Relaxed structures: Ni3S4

Hydrostatic pressure was applied to Ni3S4. The atoms and the lattice relaxed at each pressure.

Ni3S4 (Fd-3m), relaxed in LDA (CP2K):
{"group": "Fd-3m", "origin": 2, "cell": {"a": 9.211}, "sites": [["Ni", "8b", 0.125, 0.125, 0.625], ["Ni", "16c", 0, 0, 0], ["S", "32e", 0.0082, 0.0082, 0.2418]]}

Ni3S4 (Fd-3m), at 4 GPa, relaxed in r2SCAN (VASP):
{"group": "Fd-3m", "origin": 2, "cell": {"a": 9.295}, "sites": [["Ni", "8b", 0.125, 0.125, 0.625], ["Ni", "16c", 0, 0, 0], ["S", "32e", 0.008, 0.008, 0.242]]}

Ni3S4 (Fd-3m), at 4 GPa, relaxed in PBEsol (VASP):
{"group": "Fd-3m", "origin": 2, "cell": {"a": 9.223}, "sites": [["Ni", "8b", 0.125, 0.125, 0.625], ["Ni", "16c", 0, 0, 0], ["S", "32e", 0.0083, 0.0083, 0.2417]]}

Ni3S4 (Fd-3m), at 8 GPa, relaxed in r2SCAN (VASP):
{"group": "Fd-3m", "origin": 2, "cell": {"a": 9.215}, "sites": [["Ni", "8b", 0.125, 0.125, 0.625], ["Ni", "16c", 0, 0, 0], ["S", "32e", 0.0078, 0.0078, 0.2422]]}

Ni3S4 (Fd-3m), at 8 GPa, relaxed in PBEsol (VASP):
{"group": "Fd-3m", "origin": 2, "cell": {"a": 9.147}, "sites": [["Ni", "8b", 0.125, 0.125, 0.625], ["Ni", "16c", 0, 0, 0], ["S", "32e", 0.0081, 0.0081, 0.2419]]}

Ni3S4 (Fd-3m), at 12 GPa, relaxed in r2SCAN (VASP):
{"group": "Fd-3m", "origin": 2, "cell": {"a": 9.144}, "sites": [["Ni", "8b", 0.125, 0.125, 0.625], ["Ni", "16c", 0, 0, 0], ["S", "32e", 0.0077, 0.0077, 0.2423]]}

Ni3S4 (Fd-3m), at 12 GPa, relaxed in PBEsol (VASP):
{"group": "Fd-3m", "origin": 2, "cell": {"a": 9.08}, "sites": [["Ni", "8b", 0.125, 0.125, 0.625], ["Ni", "16c", 0, 0, 0], ["S", "32e", 0.0079, 0.0079, 0.2421]]}

Ni3S4 (Fd-3m), at 12 GPa, relaxed in LDA (CP2K):
{"group": "Fd-3m", "origin": 2, "cell": {"a": 9.006}, "sites": [["Ni", "8b", 0.125, 0.125, 0.625], ["Ni", "16c", 0, 0, 0], ["S", "32e", 0.0077, 0.0077, 0.2423]]}
